Relaxed structures: BaTiO3

A uniaxial stress strained BaTiO3 along [001]. Positive strain is tensile. The atoms and the rest of the lattice relaxed, so that the only stress is the imposed one.

BaTiO3 (P4mm), -1.5% uniaxial strain along [001], relaxed in PBE (VASP):
{"group": "P4mm", "cell": {"a": 4.009, "c": 4.164}, "sites": [["Ba", "1b", 0.5, 0.5, 0.5868], ["O", "1a", 0, 0, 0.5433], ["O", "2c", 0, 0.5, 0.0622], ["Ti", "1a", 0, 0, 0.1054]]}

BaTiO3 (P4mm), -3% uniaxial strain along [001], relaxed in PBE (VASP):
{"group": "P4mm", "cell": {"a": 4.023, "c": 4.101}, "sites": [["Ba", "1b", 0.5, 0.5, 0.5835], ["O", "1a", 0, 0, 0.5484], ["O", "2c", 0, 0.5, 0.0635], ["Ti", "1a", 0, 0, 0.1012]]}

BaTiO3 (P4mm), -4.5% uniaxial strain along [001], relaxed in PBE (VASP):
{"group": "P4mm", "cell": {"a": 4.037, "c": 4.037}, "sites": [["Ba", "1b", 0.5, 0.5, 0.5805], ["O", "1a", 0, 0, 0.5537], ["O", "2c", 0, 0.5, 0.0649], ["Ti", "1a", 0, 0, 0.0961]]}

BaTiO3 (P4mm), -4.5% uniaxial strain along [001], other dimensions held, relaxed in PBE (VASP) (doubtful):
{"group": "P4mm", "cell": {"a": 3.996, "c": 4.037}, "sites": [["Ba", "1b", 0.5, 0.5, 0.5801], ["O", "1a", 0, 0, 0.5548], ["O", "2c", 0, 0.5, 0.0648], ["Ti", "1a", 0, 0, 0.0955]]}
